Relaxed structures: LiAc4HgGe2

In LiAc4HgGe2, every Li atom was replaced by Mg, Cu or Cd. Each began in the structure of LiAc4HgGe2, and the atoms and the lattice relaxed within its symmetry.

MgAc4HgGe2 (R-3m), relaxed in PBEsol:
{"group": "R-3m", "cell": {"a": 5.539, "c": 27.149}, "sites": [["Ac", "6c", 0, 0, 0.1225], ["Ac", "6c", 0, 0, 0.3725], ["Ge", "6c", 0, 0, 0.2472], ["Hg", "3a", 0, 0, 0], ["Mg", "3b", 0, 0, 0.5]]}

CuAc4HgGe2 (R-3m), relaxed in PBEsol:
{"group": "R-3m", "cell": {"a": 5.416, "c": 26.815}, "sites": [["Ac", "6c", 0, 0, 0.1301], ["Ac", "6c", 0, 0, 0.3801], ["Cu", "3b", 0, 0, 0.5], ["Ge", "6c", 0, 0, 0.2516], ["Hg", "3a", 0, 0, 0]]}

CdAc4HgGe2 (R-3m), relaxed in PBEsol:
{"group": "R-3m", "cell": {"a": 5.532, "c": 27.084}, "sites": [["Ac", "6c", 0, 0, 0.1243], ["Ac", "6c", 0, 0, 0.3743], ["Cd", "3b", 0, 0, 0.5], ["Ge", "6c", 0, 0, 0.2493], ["Hg", "3a", 0, 0, 0]]}

CuAc4HgGe2 (R-3m), held on the lattice of LiAc4HgGe2, relaxed in r2SCAN:
{"group": "R-3m", "cell": {"a": 5.589, "c": 27.528}, "sites": [["Ac", "6c", 0, 0, 0.1297], ["Ac", "6c", 0, 0, 0.3801], ["Cu", "3b", 0, 0, 0.5], ["Ge", "6c", 0, 0, 0.251], ["Hg", "3a", 0, 0, 0]]}

CuAc4HgGe2 (R-3m), held on the lattice of LiAc4HgGe2, relaxed in PBEsol:
{"group": "R-3m", "cell": {"a": 5.499, "c": 27.033}, "sites": [["Ac", "6c", 0, 0, 0.1298], ["Ac", "6c", 0, 0, 0.38], ["Cu", "3b", 0, 0, 0.5], ["Ge", "6c", 0, 0, 0.2514], ["Hg", "3a", 0, 0, 0]]}
